Computed properties of TiVC2 (P-4m2)

TiVC2 was derived from TiSiC2 (P-4m2; itself made from SiC by substitution) by replacing Si by V.

PBEsol: plane-wave DFT (VASP), gave the structure
PET-MAD-S 1.6: machine-learned potential, relaxed for itself

Computing times, on virtual CPUs of a shared server
Method | k-points | One run
PBEsol (VASP) | 13×13×9 | 35 s on 1 CPU
PET-MAD-S 1.6 | n/a | under 1 s on 1 CPU
One run is the wall time to compute the 4-atom cell from scratch, at fixed geometry with those k-points, plus any analysis of its bands, orbitals and charges, which differs between methods.

The density of states is a broadened average over interpolated bands, and can be 20% or more from the value at the Fermi level itself. The formation energy's elemental references include diamond-cubic C. The Fermi velocity is from interpolated bands, which at times puts it 10 to 20% too low.

Property | PBEsol | PET-MAD-S 1.6
Formation energy (eV/atom) | −0.018 | −0.241
Volume per atom (Å³) | 11.93 | 12.28
Bulk modulus (GPa) | 198 | 199
Density of states at E_F (states/eV per atom) | 0.49 | n/a
Shear modulus (GPa) | 62 | 78
Debye temperature from elasticity (K) | 557 | 628
Highest phonon at Γ (cm⁻¹) | 706 | 703
Mean Fermi velocity (10⁵ m/s) | 3.8 | n/a

It has no band gap in PBEsol, and the states at the Fermi level are mainly V d and Ti d.

At 0 K, PBEsol finds no imaginary vibration at the zone centre.

data_TiVC2
_symmetry_space_group_name_H-M 'P-4m2'
_symmetry_Int_Tables_number 115
_cell_length_a 3.226
_cell_length_b 3.226
_cell_length_c 4.586
_cell_angle_alpha 90
_cell_angle_beta 90
_cell_angle_gamma 90
loop_
_atom_site_label
_atom_site_fract_x
_atom_site_fract_y
_atom_site_fract_z
C1 0 0.5 0.232
V1 0.5 0.5 0
Ti1 0 0 0.5